Relaxed structures: Sn3GeO8

In Sn3GeO8, every Ge atom was replaced by Si or Hf. Each began in the structure of Sn3GeO8, and the atoms and the lattice relaxed within its symmetry.

Sn3SiO8 (Cmmm), relaxed in PBE (VASP):
{"group": "Cmmm", "cell": {"a": 6.607, "b": 6.622, "c": 6.229}, "sites": [["O", "4g", 0.2182, 0.5, 0], ["O", "4h", 0.1918, 0.5, 0.5], ["O", "8n", 0, 0.1827, 0.2216], ["Si", "2a", 0, 0, 0], ["Sn", "2d", 0, 0, 0.5], ["Sn", "4l", 0, 0.5, 0.2389]]}

Sn3HfO8 (Cmmm), relaxed in PBE (VASP):
{"group": "Cmmm", "cell": {"a": 6.836, "b": 6.856, "c": 6.482}, "sites": [["Hf", "2a", 0, 0, 0], ["O", "4i", 0, 0.3056, 0], ["O", "4j", 0, 0.3053, 0.5], ["O", "8o", 0.1941, 0, 0.2489], ["Sn", "2d", 0, 0, 0.5], ["Sn", "4l", 0, 0.5, 0.2501]]}

Sn3HfO8 (Cmmm), held on the lattice of Sn3GeO8, relaxed in PBE (VASP):
{"group": "Cmmm", "cell": {"a": 6.696, "b": 6.725, "c": 6.326}, "sites": [["Hf", "2a", 0, 0, 0], ["O", "4g", 0.1949, 0.5, 0], ["O", "4h", 0.1962, 0.5, 0.5], ["O", "8n", 0, 0.1961, 0.2496], ["Sn", "2d", 0, 0, 0.5], ["Sn", "4l", 0, 0.5, 0.2503]]}
